Relaxed structures: Ba2CoF6

In Ba2CoF6, every Co atom was replaced by Fe or Cd. Each began in the structure of Ba2CoF6, and the atoms and the lattice relaxed within its symmetry.

Ba2CoF6 (I4/mmm), spin-polarized, unstable to distortion according to a learned potential, relaxed in r2SCAN (VASP):
{"group": "I4/mmm", "cell": {"a": 4.113, "c": 15.898}, "sites": [["Ba", "4e", 0, 0, 0.3501], ["Co", "2a", 0, 0, 0], ["F", "4c", 0, 0.5, 0], ["F", "4d", 0, 0.5, 0.25], ["F", "4e", 0, 0, 0.1219]]}

Ba2CoF6 (I4/mmm), spin-polarized, unstable to distortion according to a learned potential, relaxed in PBEsol (VASP):
{"group": "I4/mmm", "cell": {"a": 4.065, "c": 15.953}, "sites": [["Ba", "4e", 0, 0, 0.3493], ["Co", "2a", 0, 0, 0], ["F", "4c", 0, 0.5, 0], ["F", "4d", 0, 0.5, 0.25], ["F", "4e", 0, 0, 0.1224]]}

Ba2FeF6 (I4/mmm), spin-polarized, unstable to distortion according to a learned potential, relaxed in PBEsol (VASP):
{"group": "I4/mmm", "cell": {"a": 4.143, "c": 15.653}, "sites": [["Ba", "4e", 0, 0, 0.3486], ["F", "4c", 0, 0.5, 0], ["F", "4d", 0, 0.5, 0.25], ["F", "4e", 0, 0, 0.1251], ["Fe", "2a", 0, 0, 0]]}

Ba2CdF6 (I4/mmm), unstable to distortion according to a learned potential, relaxed in PBEsol (VASP):
{"group": "I4/mmm", "cell": {"a": 4.423, "c": 15.044}, "sites": [["Ba", "4e", 0, 0, 0.3379], ["Cd", "2a", 0, 0, 0], ["F", "4c", 0, 0.5, 0], ["F", "4d", 0, 0.5, 0.25], ["F", "4e", 0, 0, 0.1428]]}

Ba2CdF6 (I4/mmm), held on the lattice of Ba2CoF6, relaxed in r2SCAN (VASP):
{"group": "I4/mmm", "cell": {"a": 4.113, "c": 15.898}, "sites": [["Ba", "4e", 0, 0, 0.3446], ["Cd", "2a", 0, 0, 0], ["F", "4c", 0, 0.5, 0], ["F", "4d", 0, 0.5, 0.25], ["F", "4e", 0, 0, 0.137]]}

Ba2CdF6 (I4/mmm), held on the lattice of Ba2CoF6, relaxed in PBEsol (VASP):
{"group": "I4/mmm", "cell": {"a": 4.065, "c": 15.953}, "sites": [["Ba", "4e", 0, 0, 0.3441], ["Cd", "2a", 0, 0, 0], ["F", "4c", 0, 0.5, 0], ["F", "4d", 0, 0.5, 0.25], ["F", "4e", 0, 0, 0.137]]}
